Relaxed structures: In8P3As4Sb

One point defect at a time was put into In8P3As4Sb: P vacancy (site 1 of 3); In vacancy (site 8 of 8); Cu interstitial. The perfect cell has 48 atoms. Its lattice was held, and the atoms relaxed.

In8P3As4Sb (R3m), relaxed in r2SCAN:
{"group": "R3m", "cell": {"a": 4.303, "c": 84.523}, "sites": [["As", "3a", 0, 0, 0.1579], ["As", "3a", 0, 0, 0.4076], ["As", "3a", 0, 0, 0.7828], ["As", "3a", 0, 0, 0.9061], ["In", "3a", 0, 0, 0.1267], ["In", "3a", 0, 0, 0.2499], ["In", "3a", 0, 0, 0.3766], ["In", "3a", 0, 0, 0.5018], ["In", "3a", 0, 0, 0.6229], ["In", "3a", 0, 0, 0.7516], ["In", "3a", 0, 0, 0.8748], ["In", "3a", 0, 0, 0.996], ["P", "3a", 0, 0, 0.2803], ["P", "3a", 0, 0, 0.5322], ["P", "3a", 0, 0, 0.6533], ["Sb", "3a", 0, 0, 0.0295]]}

In8P3As4Sb (R3m), relaxed in PBEsol:
{"group": "R3m", "cell": {"a": 4.283, "c": 84.177}, "sites": [["As", "3a", 0, 0, 0.0939], ["As", "3a", 0, 0, 0.2172], ["As", "3a", 0, 0, 0.5924], ["As", "3a", 0, 0, 0.842], ["In", "3a", 0, 0, 0.0041], ["In", "3a", 0, 0, 0.1252], ["In", "3a", 0, 0, 0.2485], ["In", "3a", 0, 0, 0.3771], ["In", "3a", 0, 0, 0.4981], ["In", "3a", 0, 0, 0.6235], ["In", "3a", 0, 0, 0.75], ["In", "3a", 0, 0, 0.8733], ["P", "3a", 0, 0, 0.3467], ["P", "3a", 0, 0, 0.4678], ["P", "3a", 0, 0, 0.7197], ["Sb", "3a", 0, 0, 0.9706]]}

A neutral P vacancy (site 1 of 3) in In8P3As4Sb (R3m), 48-atom cell, spin-polarized, relaxed in r2SCAN:
47
Lattice="6.4548 -3.7267 0 -6.4548 -3.7267 0 2.1516 -1.2422 -28.1744" pbc="T T T"
Sb -0.018 -4.95 -25.688
Sb 4.289 -4.961 -25.685
Sb 2.127 -1.236 -25.688
In -2.173 -6.197 -24.493
In 2.129 -6.199 -24.493
In -0.023 -2.471 -24.466
As 2.111 -6.185 -21.858
As 4.26 -2.462 -21.858
As -0.051 -2.455 -21.828
In -0.041 -7.412 -20.92
In -2.208 -3.712 -20.92
In 2.106 -3.701 -20.928
As -0.06 -7.37 -18.268
As -2.254 -3.716 -18.268
As 2.101 -3.698 -18.278
In 4.273 -4.952 -17.396
In -0.07 -4.869 -17.32
In 2.03 -1.231 -17.32
As 4.249 -4.938 -14.755
As -0.123 -4.771 -14.659
As 1.919 -1.235 -14.659
In 2.037 -6.129 -13.969
In 4.174 -2.426 -13.969
In -0.233 -2.35 -13.321
P 2.195 -6.282 -11.416
P -2.068 -6.213 -11.416
In 6.508 -3.961 -10.892
In -1.922 -3.656 -10.892
In 2.621 -3.997 -10.443
As 6.509 -3.811 -8.161
As -2.052 -3.732 -8.161
As 2.207 -3.759 -7.901
In 0.008 -5.059 -7.186
In -4.221 -4.93 -7.186
In 4.424 -5.038 -7.102
P -4.25 -4.983 -4.592
P 0.039 -5.008 -4.592
P 4.353 -4.998 -4.538
In -2.11 -6.227 -3.761
In 2.186 -6.24 -3.761
In 0.058 -2.518 -3.776
P 2.174 -6.225 -1.174
P 0.032 -2.503 -1.184
P 4.327 -2.497 -1.174
In -2.126 -3.737 -0.372
In 2.177 -3.741 -0.365
In 6.476 -3.744 -0.372

A neutral P vacancy (site 1 of 3) in In8P3As4Sb (R3m), 48-atom cell, spin-polarized, relaxed in PBEsol (doubtful: this method may have relaxed the cell to another structure than the given one):
47
Lattice="6.4251 -3.7095 0 -6.4251 -3.7095 0 2.1417 -1.2365 -28.0591" pbc="T T T"
Sb 0 -4.936 -25.59
Sb 4.29 -4.95 -25.59
Sb 2.133 -1.242 -25.59
In -2.142 -6.182 -24.393
In 2.141 -6.183 -24.393
In -0.001 -2.472 -24.357
As 2.141 -6.182 -21.767
As 4.282 -2.472 -21.767
As -0.003 -2.471 -21.726
In -0.001 -7.404 -20.825
In -2.155 -3.716 -20.825
In 2.151 -3.715 -20.827
As -0.002 -7.371 -18.182
As -2.184 -3.731 -18.182
As 2.178 -3.73 -18.183
In 4.338 -4.978 -17.256
In -0.003 -4.877 -17.252
In 2.08 -1.269 -17.252
As 4.397 -5.012 -14.611
As -0.005 -4.806 -14.606
As 2.018 -1.302 -14.606
In 2.138 -6.179 -13.912
In 4.279 -2.471 -13.912
In -0.009 -2.468 -13.166
P -2.137 -6.184 -11.37
P 2.145 -6.186 -11.37
In 6.429 -3.803 -10.738
In -2.059 -3.666 -10.738
In 2.083 -3.676 -10.721
As -2.114 -3.696 -8.067
As 2.12 -3.697 -8.055
As 6.427 -3.74 -8.067
In 0 -4.954 -7.141
In -4.276 -4.942 -7.141
In 4.284 -4.946 -7.137
P 0.001 -4.957 -4.565
P -4.274 -4.941 -4.565
P 4.277 -4.942 -4.562
In 2.142 -6.184 -3.753
In 0.002 -2.474 -3.777
In 4.284 -2.473 -3.753
P -2.141 -6.181 -1.174
P 2.141 -6.184 -1.174
P 0.003 -2.475 -1.19
In -2.138 -3.706 -0.379
In 2.142 -3.71 -0.378
In 6.424 -3.714 -0.379

A neutral In vacancy (site 8 of 8) in In8P3As4Sb (R3m), 48-atom cell, spin-polarized, relaxed in r2SCAN:
47
Lattice="6.4548 -3.7267 0 -6.4548 -3.7267 0 2.1516 -1.2422 -28.1744" pbc="T T T"
Sb 0.024 -4.974 -25.775
Sb 2.168 -1.26 -25.775
Sb 4.317 -4.977 -25.73
In -2.134 -6.206 -24.517
In 2.155 -6.229 -24.517
In 0.026 -2.499 -24.512
As -2.147 -6.209 -21.89
As 2.151 -6.216 -21.89
As 0.001 -2.485 -21.887
In -2.151 -3.727 -20.98
In 2.154 -3.728 -20.988
In 6.455 -3.727 -20.98
As -2.161 -3.72 -18.341
As 2.143 -3.722 -18.347
As 6.445 -3.722 -18.341
In -0.009 -4.962 -17.441
In 4.292 -4.962 -17.438
In 2.141 -1.238 -17.441
As -0.021 -4.956 -14.804
As 4.281 -4.956 -14.802
As 2.13 -1.231 -14.804
In -2.173 -6.197 -13.898
In 2.129 -6.2 -13.898
In -0.023 -2.471 -13.9
P -2.183 -6.191 -11.343
P 2.118 -6.194 -11.343
P -0.031 -2.467 -11.344
In -2.184 -3.705 -10.535
In 2.121 -3.709 -10.539
In 6.419 -3.709 -10.535
As -2.197 -3.682 -7.897
As 2.119 -3.708 -7.905
As 6.393 -3.709 -7.897
In -0.043 -4.928 -7.017
In 2.094 -1.226 -7.017
In 4.253 -4.94 -6.903
P -0.019 -5.173 -4.491
P -4.135 -4.851 -4.491
P 4.434 -5.045 -4.395
In 2.243 -6.115 -3.684
In 4.266 -2.611 -3.684
P 0.063 -2.521 -1.461
P 2.184 -6.221 -1.106
P 4.328 -2.508 -1.106
In -2.021 -3.69 -0.527
In 2.099 -3.696 -0.451
In 0.034 -0.131 -0.527

A neutral In vacancy (site 8 of 8) in In8P3As4Sb (R3m), 48-atom cell, spin-polarized, relaxed in PBEsol (doubtful):
47
Lattice="6.4251 -3.7095 0 -6.4251 -3.7095 0 2.1417 -1.2365 -28.0591" pbc="T T T"
Sb 0.011 -4.938 -25.728
Sb 4.27 -4.938 -25.729
Sb 2.14 -1.25 -25.728
In -2.138 -6.179 -24.466
In 2.141 -6.187 -24.466
In -0.006 -2.469 -24.465
As -2.139 -6.18 -21.84
As 2.141 -6.187 -21.84
As -0.005 -2.47 -21.84
In -2.143 -3.709 -20.916
In 2.141 -3.709 -20.929
In 6.424 -3.709 -20.916
As -2.142 -3.71 -18.278
As 2.142 -3.71 -18.288
As 6.425 -3.709 -18.278
In 0.002 -4.944 -17.365
In 4.282 -4.945 -17.365
In 2.141 -1.239 -17.365
As 0.001 -4.945 -14.73
As 4.284 -4.946 -14.73
As 2.141 -1.238 -14.73
In 2.142 -6.183 -13.814
In 0 -2.473 -13.808
In 4.284 -2.473 -13.814
P 2.142 -6.183 -11.263
P 0.001 -2.473 -11.255
P 4.284 -2.473 -11.263
In 0.001 -7.416 -10.445
In -2.144 -3.712 -10.445
In 2.146 -3.712 -10.446
As 0.001 -7.419 -7.81
As -2.141 -3.711 -7.81
As 2.144 -3.711 -7.81
In 4.297 -4.954 -6.841
In 0.001 -4.933 -6.841
In 2.131 -1.244 -6.841
P 4.367 -4.994 -4.323
P 0.001 -4.85 -4.324
P 2.059 -1.286 -4.324
In -2.14 -6.182 -3.747
In 2.142 -6.184 -3.747
P -0.001 -2.472 -1.596
P 2.141 -6.183 -1.153
P 4.283 -2.473 -1.153
In -2.05 -3.656 -0.579
In 2.049 -3.656 -0.581
In -0.001 -0.106 -0.579

A neutral Cu interstitial in In8P3As4Sb (R3m), 48-atom cell, relaxed in r2SCAN:
49
Lattice="6.4548 -3.7267 0 -6.4548 -3.7267 0 2.1516 -1.2422 -28.1744" pbc="T T T"
Sb 4.205 -5.026 -25.772
Sb -0.043 -4.932 -25.772
Sb 2.164 -1.3 -25.773
Cu 6.412 -3.753 -25.526
In 2.116 -6.233 -24.432
In -0.043 -2.519 -24.432
In 4.253 -2.506 -24.431
As 2.107 -6.234 -21.819
As -0.046 -2.511 -21.819
As 4.254 -2.507 -21.817
In -2.197 -3.75 -20.927
In 2.105 -3.751 -20.927
In 6.408 -3.751 -20.936
As -2.195 -3.752 -18.306
As 2.108 -3.752 -18.306
As 6.411 -3.752 -18.31
In -0.043 -4.996 -17.421
In 4.261 -4.994 -17.421
In 2.107 -1.267 -17.421
As -0.044 -4.995 -14.794
As 4.26 -4.994 -14.794
As 2.108 -1.268 -14.794
In 2.108 -6.237 -13.911
In -0.043 -2.51 -13.911
In 4.26 -2.51 -13.91
P 2.107 -6.236 -11.358
P -0.044 -2.51 -11.358
P 4.259 -2.509 -11.357
In -2.195 -3.752 -10.593
In 2.107 -3.752 -10.593
In 6.411 -3.752 -10.593
As -2.195 -3.751 -7.955
As 2.107 -3.753 -7.955
As 6.412 -3.753 -7.955
In -0.045 -4.996 -7.082
In 4.26 -4.993 -7.082
In 2.11 -1.269 -7.082
P -0.047 -4.995 -4.52
P 4.258 -4.991 -4.52
P 2.109 -1.269 -4.521
In 2.107 -6.236 -3.781
In -0.044 -2.509 -3.781
In 4.259 -2.509 -3.761
P 2.108 -6.238 -1.201
P -0.043 -2.509 -1.201
P 4.259 -2.51 -1.173
In 2.1 -3.758 -0.46
In 6.418 -3.756 -0.46
In -2.194 -3.743 -0.46

A neutral Cu interstitial in In8P3As4Sb (R3m), 48-atom cell, relaxed in PBEsol:
49
Lattice="6.4251 -3.7095 0 -6.4251 -3.7095 0 2.1417 -1.2365 -28.0591" pbc="T T T"
Sb 4.169 -5.011 -25.673
Sb -0.045 -4.891 -25.673
Sb 2.167 -1.302 -25.673
Cu 6.381 -3.734 -25.499
In 2.083 -6.215 -24.336
In -0.045 -2.482 -24.336
In 4.253 -2.506 -24.334
As 2.093 -6.207 -21.733
As -0.047 -2.494 -21.733
As 4.236 -2.496 -21.731
In -2.188 -3.732 -20.847
In 2.094 -3.734 -20.847
In 6.377 -3.732 -20.842
As -2.184 -3.735 -18.233
As 2.099 -3.736 -18.233
As 6.383 -3.735 -18.228
In -0.043 -4.971 -17.347
In 4.24 -4.972 -17.347
In 2.1 -1.263 -17.347
As -0.043 -4.972 -14.73
As 4.241 -4.972 -14.73
As 2.1 -1.263 -14.73
In 2.1 -6.209 -13.847
In -0.042 -2.499 -13.847
In 4.241 -2.499 -13.845
P 2.099 -6.208 -11.305
P -0.043 -2.498 -11.305
P 4.24 -2.499 -11.304
In -2.184 -3.735 -10.55
In 2.099 -3.736 -10.55
In 6.383 -3.736 -10.549
As -2.184 -3.734 -7.92
As 2.098 -3.736 -7.92
As 6.384 -3.736 -7.92
In -0.044 -4.973 -7.046
In 4.241 -4.97 -7.046
In 2.102 -1.264 -7.046
P -0.047 -4.972 -4.495
P 4.239 -4.968 -4.495
P 2.1 -1.263 -4.495
In 2.098 -6.208 -3.764
In -0.044 -2.498 -3.764
In 4.239 -2.498 -3.745
P 2.098 -6.209 -1.194
P -0.043 -2.498 -1.194
P 4.239 -2.498 -1.166
In -2.185 -3.727 -0.46
In 2.092 -3.739 -0.46
In 6.387 -3.738 -0.46
